Relaxed structures: LiAgNb2O6

In LiAgNb2O6, every Ag atom was replaced by K or Rb. Each began in the structure of LiAgNb2O6, and the atoms and the lattice relaxed within its symmetry.

LiAgNb2O6 (R3), relaxed in WC (SIESTA):
{"group": "R3", "cell": {"a": 5.315, "c": 14.951}, "sites": [["Ag", "3a", 0, 0, 0.3667], ["Li", "3a", 0, 0, 0.6428], ["Nb", "3a", 0, 0, 0.1496], ["Nb", "3a", 0, 0, 0.8526], ["O", "9b", 0.0159, 0.6056, 0.4236], ["O", "9b", 0.0368, 0.344, 0.9058]]}

KLiNb2O6 (R3), relaxed in PBE (VASP):
{"group": "R3", "cell": {"a": 5.356, "c": 18.802}, "sites": [["K", "3a", 0, 0, 0.6427], ["Li", "3a", 0, 0, 0.4301], ["Nb", "3a", 0, 0, 0.145], ["Nb", "3a", 0, 0, 0.8388], ["O", "9b", 0.0024, 0.3659, 0.4322], ["O", "9b", 0.0565, 0.716, 0.8823]]}

KLiNb2O6 (R3), relaxed in WC (SIESTA):
{"group": "R3", "cell": {"a": 5.291, "c": 18.99}, "sites": [["K", "3a", 0, 0, 0.6452], ["Li", "3a", 0, 0, 0.4647], ["Nb", "3a", 0, 0, 0.1409], ["Nb", "3a", 0, 0, 0.8337], ["O", "9b", 0.008, 0.3694, 0.4299], ["O", "9b", 0.0314, 0.6904, 0.8753]]}

RbLiNb2O6 (R3), relaxed in WC (SIESTA):
{"group": "R3", "cell": {"a": 5.297, "c": 19.961}, "sites": [["Li", "3a", 0, 0, 0.4683], ["Nb", "3a", 0, 0, 0.1411], ["Nb", "3a", 0, 0, 0.8319], ["O", "9b", 0.0068, 0.3673, 0.4323], ["O", "9b", 0.0327, 0.6923, 0.8721], ["Rb", "3a", 0, 0, 0.6455]]}

KLiNb2O6 (R3), held on the lattice of LiAgNb2O6, relaxed in PBE (VASP):
{"group": "R3", "cell": {"a": 5.351, "c": 15.426}, "sites": [["K", "3a", 0, 0, 0.3712], ["Li", "3a", 0, 0, 0.6463], ["Nb", "3a", 0, 0, 0.1502], ["Nb", "3a", 0, 0, 0.8521], ["O", "9b", 0.0141, 0.5589, 0.4226], ["O", "9b", 0.0324, 0.3389, 0.9041]]}

KLiNb2O6 (R3), held on the lattice of LiAgNb2O6, relaxed in WC (SIESTA):
{"group": "R3", "cell": {"a": 5.315, "c": 14.949}, "sites": [["K", "3a", 0, 0, 0.3754], ["Li", "3a", 0, 0, 0.6448], ["Nb", "3a", 0, 0, 0.1509], ["Nb", "3a", 0, 0, 0.8518], ["O", "9b", 0.016, 0.5574, 0.4201], ["O", "9b", 0.0328, 0.3423, 0.9056]]}
